Computed properties of MgYNi2Ga2 (P-3m1)

MgYNi2Ga2 was derived from MgYIr2Ga2 (P-3m1) by replacing Ir by Ni.

The DFT code relaxed the cell in r2SCAN, with the DFT code's soft PAW datasets, plane waves to 500 eV, Gaussian smearing of 0.1 eV. A copy was also relaxed with PBEsol.

Computing times, on virtual CPUs of a shared AMD EPYC server
Method | k-points | One run
r2SCAN | 11×11×6 | 54 s on 1 CPU
PBEsol | 11×11×6 | 41 s on 1 CPU
r2SCAN+rVV10 | 11×11×6 | 39 s on 1 CPU
HSE06 | 9×9×5 | 50 s on 6 CPUs
One run is the wall time to compute the 6-atom cell from scratch, at fixed geometry with those k-points, plus any analysis of its bands, orbitals and charges, which differs between methods.

The properties listed below are for a state with no moment on Ni. The plasma energy is the unscreened one, from the bands' slopes on the Fermi surface, which was sampled on a fine grid of its own, and not on the k-mesh. It is not the plasmon's energy, which is shifted by transitions between bands. Among metals that have been measured, Drude fits to optical data mostly come within 10% of such values for simple and noble metals. They are up to about 40% lower for transition metals and their compounds, and lower still for strongly correlated ones. The mean over directions is a root mean square, and can be far from the value in any one direction: here the values in the basal plane and along c differ by a factor of up to 1.6. The resistivity is only the part that phonons cause in a perfect, ordered crystal, by the Boltzmann equation with harmonic phonons and no thermal expansion. In tests, half of 74 compounds measured 1.1 to 2 times r2SCAN's value, or 1.2 to 2.1 times PBEsol's, in part from their defects. A quarter measured more, carbides often several times as much, and a few about a third less than was computed. The mean over directions is the inverse of the mean conductivity, and is near a polycrystal's value.

Property | Method and value
Formation energy (eV/atom) | r2SCAN gives −0.510, PBEsol gives −0.507
Volume per atom (Å³) | r2SCAN gives 16.58, PBEsol gives 16.24
Resistivity from phonons at 300 K (mean over directions), in μΩ cm | PBEsol gives 25.3
Drude plasma energy (mean over directions), in eV | r2SCAN gives 5.45, PBEsol gives 5.49

It has no band gap in r2SCAN. It has none in HSE06 either.

At 0 K, r2SCAN finds an imaginary vibration in a supercell of 192 atoms, which may only come from too few k-points, though PBEsol finds no imaginary vibration in a supercell of 192 atoms.

The crystal is trigonal (P-3m1). Its primitive cell in fractional coordinates:
a, b, c = 4.17, 4.17, 6.605 Å; α, β, γ = 90°, 90°, 120°
Mg 0 0 0.5
Ga 0.3333 0.6667 0.7082
Ga 0.6667 0.3333 0.2918
Y 0 0 0
Ni 0.3333 0.6667 0.3118
Ni 0.6667 0.3333 0.6882